Relaxed structures: Mn2SbP2

In Mn2SbP2, every Sb atom was replaced by As, Pb or Bi. Each began in the structure of Mn2SbP2, and the atoms and the lattice relaxed within its symmetry.

Mn2AsP2 (P63/mmc), held on the lattice of Mn2SbP2, spin-polarized, relaxed in rev-vdW-DF2 (VASP):
{"group": "P6_3/mmc", "cell": {"a": 3.191, "c": 17.661}, "sites": [["As", "2c", "1/3", "2/3", 0.25], ["Mn", "4e", 0, 0, 0.1488], ["P", "4f", "1/3", "2/3", 0.5703]]}
